Computed properties of NbMo4Pt2Ru (P-4m2)

This crystal was derived from NbMo4Pt2Cu (P-4m2; itself made from Mo3Pt by substitution) by replacing Cu by Ru.

r2SCAN: meta-GGA DFT (our DFT code), gave the structure
HSE06: hybrid DFT (our DFT code), relaxed for itself
PBEsol: plane-wave DFT (our DFT code), relaxed for itself

Computing times, on virtual CPUs of a shared AMD EPYC server
Method | k-points | One run
r2SCAN (our DFT code) | 8×8×8 | 88 s on 1 CPU
r2SCAN (VASP) | 8×8×8 | not given
PBEsol (our DFT code) | 8×8×8 | 48 s on 1 CPU
r2SCAN+SOC (our DFT code) | 8×8×8 | 1.7 min on 2 CPUs
HSE06 (our DFT code) | 7×7×7 | 42 s on 8 CPUs
HISS (our DFT code) | 7×7×7 | 45 s on 8 CPUs
One run is the wall time to compute the 8-atom cell from scratch, at fixed geometry with those k-points, plus any analysis of its bands, orbitals and charges, which differs between methods.

HSE06 tends to make a metal's bands too wide and its moments too large, so a GGA is often nearer to measurement. The density of states is a broadened average over interpolated bands, and can be 20% or more from the value at the Fermi level itself.

The crystal is tetragonal (P-4m2). Its primitive cell in JSON:
{"lattice_angstrom": [[5.0093, 0.0, 0.0], [0.0, 5.0093, 0.0], [0.0, 0.0, 4.9751]], "species": ["Ru", "Nb", "Mo", "Mo", "Mo", "Mo", "Pt", "Pt"], "fractional": [[0.0, 0.0, 0.5], [0.0, 0.0, 0.0], [0.2529, 0.5, 0.7154], [0.7471, 0.5, 0.7154], [0.5, 0.7471, 0.2846], [0.5, 0.2529, 0.2846], [0.5, 0.0, 0.7724], [0.0, 0.5, 0.2276]]}

Property | Method and value
Formation energy (eV/atom) | r2SCAN gives −0.209, HSE06 gives −0.237, PBEsol gives −0.203
Volume per atom (Å³) | r2SCAN gives 15.61, HSE06 gives 15.43, PBEsol gives 15.29
Bulk modulus (GPa) | PBEsol gives 262
Density of states at E_F (states/eV per atom) | r2SCAN gives 0.66, HSE06 gives 0.34, PBEsol gives 0.89
Shear modulus (GPa) | PBEsol gives 88
Debye temperature from elasticity (K) | PBEsol gives 350

It has no band gap in r2SCAN. It has none in HSE06 or HISS either.

At 0 K, PBEsol finds an imaginary vibration in a supercell of 144 atoms, which may only come from too few k-points, though HSE06 finds no imaginary vibration at the zone centre.